Relaxed structures: CsIn5S8

In CsIn5S8, every In atom was replaced by Al, Sc, Ga or Y. Each began in the structure of CsIn5S8, and the atoms and the lattice relaxed within its symmetry.

CsIn5S8 (C2/m), relaxed in r2SCAN (VASP):
{"group": "C2/m", "cell": {"a": 19.188, "b": 3.891, "c": 9.39, "beta": 102.4}, "sites": [["Cs", "2a", 0, 0, 0], ["In", "2d", 0, 0.5, 0.5], ["In", "4i", 0.1508, 0, 0.4334], ["In", "4i", 0.21, 0, 0.8401], ["S", "4i", 0.0784, 0.5, 0.3053], ["S", "4i", 0.082, 0, 0.6373], ["S", "4i", 0.1668, 0.5, 0.9823], ["S", "4i", 0.2359, 0.5, 0.6529]]}

CsIn5S8 (C2/m), relaxed in PBEsol (Quantum ESPRESSO):
{"group": "C2/m", "cell": {"a": 19.024, "b": 3.857, "c": 9.259, "beta": 102.09}, "sites": [["Cs", "2a", 0, 0, 0], ["In", "2d", 0, 0.5, 0.5], ["In", "4i", 0.1509, 0, 0.4321], ["In", "4i", 0.2096, 0, 0.8404], ["S", "4i", 0.0781, 0.5, 0.3011], ["S", "4i", 0.0816, 0, 0.6386], ["S", "4i", 0.166, 0.5, 0.9855], ["S", "4i", 0.2337, 0.5, 0.6503]]}

CsAl5S8 (C2/m), relaxed in PBEsol (Quantum ESPRESSO):
{"group": "C2/m", "cell": {"a": 17.808, "b": 3.528, "c": 8.741, "beta": 104.26}, "sites": [["Al", "2d", 0, 0.5, 0.5], ["Al", "4i", 0.1551, 0, 0.4643], ["Al", "4i", 0.206, 0, 0.8439], ["Cs", "2a", 0, 0, 0], ["S", "4i", 0.078, 0, 0.6505], ["S", "4i", 0.0846, 0.5, 0.3259], ["S", "4i", 0.1687, 0.5, 0.9876], ["S", "4i", 0.2384, 0.5, 0.6541]]}

CsSc5S8 (C2/m), relaxed in PBEsol (Quantum ESPRESSO):
{"group": "C2/m", "cell": {"a": 18.919, "b": 3.694, "c": 9.167, "beta": 104.08}, "sites": [["Cs", "2a", 0, 0, 0], ["S", "4i", 0.0772, 0, 0.6535], ["S", "4i", 0.0853, 0.5, 0.322], ["S", "4i", 0.1689, 0.5, 0.9925], ["S", "4i", 0.2336, 0.5, 0.6536], ["Sc", "2d", 0, 0.5, 0.5], ["Sc", "4i", 0.1574, 0, 0.4661], ["Sc", "4i", 0.2043, 0, 0.8424]]}

CsGa5S8 (C2/m), relaxed in PBEsol (Quantum ESPRESSO):
{"group": "C2/m", "cell": {"a": 18.546, "b": 3.55, "c": 9.223, "beta": 93.45}, "sites": [["Cs", "2a", 0, 0, 0], ["Ga", "2d", 0, 0.5, 0.5], ["Ga", "4i", 0.1323, 0, 0.386], ["Ga", "4i", 0.2364, 0, 0.8514], ["S", "4i", 0.07, 0.5, 0.2809], ["S", "4i", 0.0813, 0, 0.6036], ["S", "4i", 0.169, 0.5, 0.9687], ["S", "4i", 0.2479, 0, 0.3246]]}

CsY5S8 (C2/m), relaxed in PBEsol (Quantum ESPRESSO):
{"group": "C2/m", "cell": {"a": 20.192, "b": 3.951, "c": 9.527, "beta": 103.71}, "sites": [["Cs", "2a", 0, 0, 0], ["S", "4i", 0.0785, 0, 0.6448], ["S", "4i", 0.0815, 0.5, 0.3094], ["S", "4i", 0.1708, 0.5, 0.9969], ["S", "4i", 0.2265, 0.5, 0.6431], ["Y", "2d", 0, 0.5, 0.5], ["Y", "4i", 0.1563, 0, 0.4464], ["Y", "4i", 0.2017, 0, 0.8399]]}

CsY5S8 (C2/m), held on the lattice of CsIn5S8, relaxed in r2SCAN (VASP):
{"group": "C2/m", "cell": {"a": 19.189, "b": 3.891, "c": 9.389, "beta": 102.38}, "sites": [["Cs", "2a", 0, 0, 0], ["S", "4i", 0.0748, 0, 0.6541], ["S", "4i", 0.0831, 0.5, 0.3027], ["S", "4i", 0.1653, 0.5, 0.004], ["S", "4i", 0.2251, 0.5, 0.6474], ["Y", "2d", 0, 0.5, 0.5], ["Y", "4i", 0.156, 0, 0.4476], ["Y", "4i", 0.2003, 0, 0.844]]}

CsY5S8 (C2/m), held on the lattice of CsIn5S8, relaxed in PBEsol (Quantum ESPRESSO):
{"group": "C2/m", "cell": {"a": 19.025, "b": 3.857, "c": 9.259, "beta": 102.08}, "sites": [["Cs", "2a", 0, 0, 0], ["S", "4i", 0.0746, 0, 0.6553], ["S", "4i", 0.0825, 0.5, 0.2995], ["S", "4i", 0.165, 0.5, 0.0065], ["S", "4i", 0.2235, 0.5, 0.6458], ["Y", "2d", 0, 0.5, 0.5], ["Y", "4i", 0.1558, 0, 0.446], ["Y", "4i", 0.2002, 0, 0.8443]]}
